Relaxed structures: SnSeS

Biaxial strain was applied to a sheet of SnSeS in its plane. Positive strain is tensile. Only the atoms relaxed in the strained cells.

A sheet of SnSeS, +0.75% biaxial strain in its plane, relaxed in LDA:
6
Lattice="-5.5672 3.2142 0 -1.868 -3.2355 0 0 0 16.0524" pbc="T T F"
Se -1.86 1.074 6.429
S -5.567 1.057 6.601
Sn -3.718 -0.011 8.026
Sn 0 0 8.026
S -1.869 -1.078 9.452
Se -3.707 2.14 9.624

A sheet of SnSeS, +1.5% biaxial strain in its plane, relaxed in LDA:
6
Lattice="-5.6086 3.2381 0 -1.8819 -3.2596 0 0 0 16.0524" pbc="T T F"
Se -1.874 1.082 6.438
S -5.608 1.064 6.611
Sn -3.745 -0.011 8.026
Sn 0 0 8.026
S -1.883 -1.086 9.441
Se -3.735 2.156 9.614

A sheet of SnSeS, +3% biaxial strain in its plane, relaxed in LDA:
6
Lattice="-5.6915 3.286 0 -1.9097 -3.3078 0 0 0 16.0524" pbc="T T F"
Se -1.901 1.097 6.458
S -5.69 1.08 6.632
Sn -3.801 -0.011 8.026
Sn 0 0 8.026
S -1.911 -1.102 9.42
Se -3.791 2.189 9.595
